Relaxed structures: Sr2HfTiO6

In Sr2HfTiO6, a fraction x of the Hf atoms was replaced by Zr. Every composition used one cell of 20 atoms with 2 of these sites, and the atoms and the lattice relaxed.

Sr2HfTiO6 (P4/mmm), relaxed in PBE (GPAW):
{"group": "P4/mmm", "cell": {"a": 5.714, "c": 4.076}, "sites": [["Hf", "1b", 0, 0, 0.5], ["O", "1a", 0, 0, 0], ["O", "1c", 0.5, 0.5, 0], ["O", "4k", 0.2571, 0.2571, 0.5], ["Sr", "2f", 0, 0.5, 0], ["Ti", "1d", 0.5, 0.5, 0.5]]}
